Relaxed structures: CoAgCu3

In CoAgCu3, one Cu atom in 15 (next to 4 Ag, 4 Co and 4 Cu) was replaced by Cd or Pt. All runs used one cell of 25 atoms, in which the atoms and the lattice relaxed.

Cd substituting for Cu (next to 4 Ag, 4 Co and 4 Cu) in CoAgCu3 (I4mm), 1 in 15, spin-polarized, relaxed in PBEsol:
{"group": "I4", "cell": {"a": 5.869, "c": 18.265}, "sites": [["Ag", "2a", 0, 0, 0.6001], ["Ag", "8c", 0.1017, 0.6978, 0.0961], ["Cd", "2a", 0, 0, 0.2106], ["Co", "2a", 0, 0, 0.8055], ["Co", "8c", 0.104, 0.686, 0.3072], ["Cu", "2a", 0, 0, 0.3933], ["Cu", "2a", 0, 0, 0.989], ["Cu", "8c", 0.0898, 0.7033, 0.7115], ["Cu", "8c", 0.0981, 0.7023, 0.488], ["Cu", "8c", 0.1026, 0.7018, 0.8976]]}

Pt substituting for Cu (next to 4 Ag, 4 Co and 4 Cu) in CoAgCu3 (I4mm), 1 in 15, spin-polarized, relaxed in PBEsol:
{"group": "I4", "cell": {"a": 5.866, "c": 18.086}, "sites": [["Ag", "2a", 0, 0, 0.3995], ["Ag", "8c", 0.1002, 0.6994, 0.8982], ["Co", "2a", 0, 0, 0.6046], ["Co", "8c", 0.1036, 0.6824, 0.1047], ["Cu", "2a", 0, 0, 0.1923], ["Cu", "2a", 0, 0, 0.7892], ["Cu", "8c", 0.0973, 0.7011, 0.2887], ["Cu", "8c", 0.1018, 0.7036, 0.5103], ["Cu", "8c", 0.1048, 0.7021, 0.6973], ["Pt", "2a", 0, 0, 0.0175]]}
